Relaxed structures from a DFT study of interstitial H in InP (F-43m)

They can include metastable forms, forms that only their symmetry keeps from distorting, and reference structures, such as a clean host or a free molecule. Many lattices were held, and may come from another functional.

A supercell with the defect (1 H, 32 In and 32 P atoms, charge -1), relaxed in r2SCAN:
65
Lattice="0 11.8937 0 -11.8937 0 0 0 0 11.8937" pbc="T T T"
In -5.922 0 0.007
In -3.004 2.989 0.01
In -5.99 5.908 0.026
In -0.019 6.011 0.018
In -8.92 8.918 0
In -2.979 8.925 0.015
P -7.517 4.368 1.399
P -4.461 1.494 1.506
P -1.485 4.473 1.483
P -4.472 7.42 1.481
P -10.397 7.452 1.509
P -7.429 10.416 1.486
P -1.466 10.418 1.468
P -10.428 1.476 1.56
In -5.978 3.004 2.942
In -8.894 5.909 2.93
In -8.913 0 2.998
In -0.01 2.989 3.002
In -2.98 5.947 2.981
In -5.947 8.915 2.973
In -0.014 8.922 2.981
In -2.965 11.883 2.964
P -7.435 7.421 4.444
P -7.41 1.494 4.455
P -1.507 1.495 4.459
P -10.405 4.49 4.458
P -4.457 4.45 4.459
P -1.48 7.418 4.475
P -10.404 10.397 4.457
P -4.458 10.406 4.458
In -8.91 2.989 5.916
In -5.939 5.948 5.94
In -8.906 8.925 5.941
In -2.973 8.913 5.948
In -0.01 11.891 5.918
In -2.938 3.006 5.982
In -0.027 5.904 5.995
In -5.956 11.883 5.955
P -10.38 1.471 7.347
P -4.457 1.495 7.409
P -7.433 4.473 7.431
P -4.442 7.418 7.437
P -10.413 7.453 7.406
P -7.448 10.418 7.45
P -1.487 10.415 7.429
P -1.39 4.36 7.526
In -5.918 2.989 8.91
In -2.926 5.905 8.893
In -8.902 6.011 8.901
In -5.94 8.923 8.907
In -0.001 8.918 8.92
In -3.002 11.891 8.911
In -8.962 0.059 8.96
In -11.686 2.792 9.127
P -7.355 1.476 10.381
P -1.569 1.471 10.43
H -10.41 1.638 10.401
P -4.458 4.489 10.404
P -10.404 4.619 10.405
P -7.407 7.452 10.413
P -1.51 7.453 10.397
P -10.405 10.388 10.404
P -4.459 10.397 10.405
In -9.111 2.815 11.702
In -11.854 0.059 11.852

A supercell with the defect (1 H, 108 In and 108 P atoms, charge -1), relaxed in r2SCAN:
217
Lattice="0 17.8406 0 -17.8406 0 0 0 0 17.8406" pbc="T T T"
In -5.946 0.003 0.001
In -3.003 2.987 0.011
In -11.94 5.903 0.026
In -0.017 6.01 0.017
In -14.867 8.924 0
In -8.932 8.91 0.003
In -2.985 8.932 -0.002
In -11.891 11.896 0
In -5.95 11.894 0.004
In 0 11.899 0.001
In -14.865 14.859 0.002
In -8.915 14.864 0
In -2.958 14.884 0.014
In -11.863 17.836 0.006
P -13.473 4.365 1.395
P -10.402 1.494 1.499
P -4.47 1.486 1.502
P -7.434 4.463 1.486
P -1.484 4.467 1.483
P -10.424 7.417 1.479
P -4.462 7.437 1.489
P -16.346 7.454 1.51
P -13.378 10.411 1.489
P -7.439 10.402 1.487
P -1.488 10.41 1.488
P -16.355 13.381 1.494
P -10.405 13.382 1.489
P -4.458 13.383 1.484
P -13.381 16.36 1.486
P -7.434 16.355 1.489
P -1.451 16.386 1.451
P -16.371 1.475 1.573
In -11.937 3.001 2.93
In -14.842 5.903 2.927
In -8.919 0.005 2.977
In -5.953 2.975 2.979
In -0.012 2.987 3.003
In -8.93 5.944 2.971
In -2.97 5.946 2.97
In -11.897 8.911 2.97
In -5.95 8.918 2.976
In 0.001 8.932 2.984
In -14.867 11.897 2.976
In -8.922 11.891 2.974
In -2.975 11.898 2.975
In -11.897 14.874 2.97
In -5.944 14.868 2.973
In -0.014 14.884 2.958
In -14.86 17.835 3.005
In -2.955 17.828 2.955
P -10.422 4.452 4.446
P -13.389 7.416 4.443
P -13.367 1.494 4.466
P -7.435 1.487 4.466
P -1.502 1.486 4.469
P -16.349 4.476 4.465
P -4.461 4.464 4.461
P -7.437 7.43 4.459
P -1.489 7.437 4.462
P -16.352 10.414 4.468
P -10.409 10.401 4.457
P -4.461 10.406 4.461
P -13.377 13.382 4.461
P -7.432 13.378 4.458
P -1.484 13.383 4.458
P -16.358 16.341 4.471
P -10.405 16.353 4.461
P -4.455 16.357 4.455
In -11.889 0.005 5.948
In -5.944 -0.001 5.944
In -0.001 0.003 5.946
In -14.869 2.975 5.943
In -8.928 2.978 5.94
In -11.897 5.944 5.937
In -5.948 5.947 5.949
In -17.839 5.953 5.95
In -14.865 8.91 5.935
In -8.922 8.917 5.945
In -11.893 11.891 5.944
In -5.947 11.892 5.947
In -8.919 14.864 5.944
In -2.973 14.868 5.944
In -2.979 2.975 5.953
In -2.976 8.918 5.95
In -0.004 11.894 5.95
In -14.867 14.863 5.952
P -16.353 1.488 7.434
P -10.4 1.487 7.433
P -4.466 1.487 7.435
P -13.381 4.462 7.433
P -7.433 4.457 7.434
P -1.486 4.462 7.435
P -16.354 7.44 7.434
P -10.408 7.429 7.43
P -4.459 7.429 7.438
P -13.38 10.401 7.427
P -7.432 10.403 7.433
P -1.487 10.402 7.439
P -16.354 13.376 7.433
P -10.406 13.378 7.432
P -4.458 13.378 7.432
P -13.377 16.354 7.432
P -7.432 16.351 7.432
P -1.489 16.355 7.434
In -14.865 0.002 8.92
In -2.977 0.005 8.919
In -17.838 2.974 8.924
In -11.888 2.975 8.914
In -5.939 2.978 8.928
In -8.919 5.946 8.919
In -2.97 5.944 8.931
In -14.87 5.952 8.919
In -11.892 8.918 8.917
In -5.945 8.917 8.922
In -0.003 8.91 8.932
In -14.863 11.892 8.915
In -8.919 11.891 8.919
In -2.974 11.891 8.922
In -11.892 14.867 8.92
In -5.945 14.864 8.919
In 0 14.864 8.915
In -8.92 17.838 8.92
P -13.365 1.485 10.397
P -7.433 1.487 10.4
P -1.499 1.494 10.402
P -16.358 4.475 10.403
P -10.406 4.464 10.406
P -4.445 4.452 10.422
P -13.379 7.437 10.406
P -7.429 7.429 10.408
P -1.478 7.416 10.425
P -16.356 10.414 10.399
P -10.405 10.405 10.405
P -4.457 10.401 10.409
P -13.38 13.381 10.405
P -7.432 13.378 10.406
P -1.489 13.382 10.405
P -16.349 16.341 10.396
P -10.409 16.355 10.409
P -4.461 16.353 10.405
In -5.948 0.004 11.889
In -14.856 2.985 11.866
In -8.914 2.975 11.888
In -2.929 3.001 11.938
In -11.897 5.946 11.897
In -5.937 5.944 11.897
In -0.026 5.902 11.941
In -14.869 8.931 11.883
In -8.917 8.918 11.892
In -2.97 8.91 11.897
In -11.891 11.896 11.891
In -5.944 11.891 11.893
In 0 11.896 11.891
In -14.853 14.879 11.904
In -8.92 14.867 11.892
In -2.97 14.873 11.897
In -11.908 17.827 11.908
In -0.006 17.835 11.863
P -16.333 1.47 13.298
P -10.398 1.485 13.365
P -4.466 1.494 13.367
P -13.384 4.466 13.384
P -7.433 4.462 13.38
P -10.406 7.437 13.379
P -4.442 7.416 13.389
P -16.362 7.453 13.357
P -13.378 10.41 13.378
P -7.427 10.401 13.38
P -1.489 10.411 13.378
P -16.352 13.38 13.372
P -10.405 13.38 13.38
P -4.461 13.382 13.377
P -13.407 16.376 13.407
P -7.432 16.354 13.377
P -1.486 16.36 13.381
P -1.393 4.364 13.475
In -2.926 5.902 14.842
In -8.921 0.002 14.865
In -14.92 0.068 14.92
In -11.866 2.985 14.856
In -5.943 2.975 14.869
In -14.851 6.008 14.851
In -8.919 5.951 14.869
In -11.883 8.931 14.869
In -5.935 8.91 14.865
In 0 8.924 14.867
In -14.866 11.898 14.866
In -8.915 11.892 14.864
In -2.976 11.897 14.867
In -11.903 14.879 14.853
In -5.952 14.863 14.867
In -0.001 14.859 14.864
In -3.006 17.834 14.859
In -17.647 2.806 15.061
P -13.299 1.471 16.334
P -4.465 4.476 16.349
P -1.51 7.454 16.346
P -10.396 16.342 16.35
P -7.434 1.488 16.353
P -1.574 1.474 16.37
H -16.361 1.62 16.359
P -10.403 4.475 16.358
P -16.355 4.61 16.355
P -7.434 7.44 16.354
P -13.357 7.453 16.362
P -16.354 10.412 16.354
P -10.399 10.414 16.356
P -4.468 10.414 16.352
P -13.373 13.38 16.352
P -7.434 13.376 16.354
P -1.493 13.381 16.355
P -16.351 16.32 16.351
P -4.471 16.341 16.358
In -15.058 2.809 17.65
In -17.775 0.083 17.775
In -8.924 2.975 17.838
In -5.95 5.953 17.839

A supercell with the defect (1 H, 32 In and 32 P atoms, charge -1), relaxed in HSE06 with r2SCAN's correction to the forces for the k-mesh:
65
Lattice="0 11.8446 0 -11.8446 0 0 0 0 11.8446" pbc="T T T"
In -3.009 2.967 0.017
In -5.923 5.921 0.015
In -0.01 5.931 0.01
In -8.876 8.838 0.015
In -2.908 8.936 0.034
In -5.915 11.835 0.009
P -7.424 4.42 1.445
P -1.359 10.484 1.36
P -4.452 1.472 1.504
P -1.488 4.434 1.487
P -10.372 7.395 1.504
P -4.422 7.422 1.47
P -7.41 10.358 1.488
P -10.34 1.506 1.598
In -0.033 8.935 2.909
In -2.907 11.812 2.907
In -5.94 2.972 2.955
In -0.016 2.969 3.009
In -8.871 5.906 2.953
In -2.963 5.931 2.964
In -5.913 8.882 2.962
In -8.877 11.829 3.008
P -4.439 4.442 4.441
P -7.399 7.402 4.439
P -1.469 7.421 4.423
P -10.372 10.34 4.45
P -4.42 10.374 4.42
P -7.387 1.483 4.452
P -1.504 1.473 4.451
P -10.361 4.459 4.452
In -8.887 2.957 5.916
In -2.953 2.973 5.942
In -5.923 5.919 5.924
In -0.014 5.92 5.925
In -8.872 8.887 5.935
In -2.963 8.881 5.913
In -5.92 11.83 5.92
In -0.01 11.834 5.914
P -10.367 1.472 7.365
P -4.453 1.484 7.387
P -7.406 4.44 7.405
P -1.442 4.419 7.427
P -10.362 7.394 7.386
P -4.438 7.401 7.4
P -7.416 10.39 7.417
P -1.488 10.358 7.41
In -8.946 0.037 8.945
In -5.917 2.958 8.888
In -8.886 5.932 8.886
In -2.951 5.905 8.872
In -0.015 8.839 8.877
In -5.935 8.886 8.873
In -3.01 11.828 8.876
In -11.795 2.881 8.963
P -1.6 1.504 10.34
P -10.335 10.252 10.336
H -10.451 1.418 10.446
P -7.367 1.474 10.367
P -10.367 4.484 10.368
P -4.451 4.458 10.361
P -7.386 7.393 10.363
P -1.503 7.396 10.372
P -4.45 10.34 10.372
In -11.599 0.246 11.599
In -8.959 2.887 11.798

A supercell with the defect (1 H, 32 In and 32 P atoms, charge -1), relaxed in PBEsol with r2SCAN's correction to the forces for the k-mesh:
65
Lattice="0 11.8636 0 -11.8636 0 0 0 0 11.8636" pbc="T T T"
In -3.022 2.971 0.018
In -5.93 5.931 0.016
In -0.013 5.941 0.013
In -8.891 8.848 0.017
In -2.909 8.954 0.036
In -5.925 11.851 0.01
P -1.346 10.512 1.348
P -7.438 4.422 1.441
P -4.461 1.471 1.51
P -1.491 4.438 1.489
P -10.389 7.404 1.509
P -4.425 7.435 1.469
P -7.423 10.373 1.49
P -10.357 1.506 1.602
In -0.036 8.95 2.911
In -2.907 11.828 2.907
In -5.95 2.979 2.961
In -0.018 2.973 3.017
In -8.881 5.912 2.957
In -2.967 5.939 2.968
In -5.919 8.896 2.966
In -8.891 11.844 3.016
P -4.444 4.448 4.448
P -7.409 7.415 4.444
P -1.469 7.433 4.428
P -4.423 10.392 4.424
P -7.399 1.484 4.459
P -1.51 1.473 4.459
P -10.377 4.466 4.458
P -10.391 10.352 4.457
In -8.902 2.961 5.924
In -5.932 5.927 5.932
In -0.016 5.927 5.934
In -8.883 8.901 5.945
In -2.967 8.893 5.92
In -5.928 11.847 5.926
In -0.013 11.849 5.921
In -2.955 2.981 5.957
P -10.383 1.47 7.373
P -4.462 1.486 7.397
P -7.419 4.447 7.415
P -1.431 4.415 7.448
P -10.379 7.406 7.395
P -4.443 7.411 7.411
P -7.429 10.409 7.431
P -1.492 10.372 7.423
In -5.928 2.963 8.9
In -8.9 5.944 8.899
In -2.953 5.908 8.882
In -0.017 8.848 8.891
In -5.944 8.897 8.884
In -3.021 11.843 8.889
In -8.96 0.036 8.96
In -11.802 2.872 8.991
P -7.379 1.475 10.383
P -1.61 1.502 10.359
P -10.382 4.495 10.386
P -4.459 4.466 10.376
P -7.396 7.405 10.379
P -1.509 7.405 10.39
P -10.352 10.266 10.352
P -4.46 10.351 10.391
H -10.471 1.433 10.453
In -11.623 0.241 11.621
In -8.977 2.889 11.815
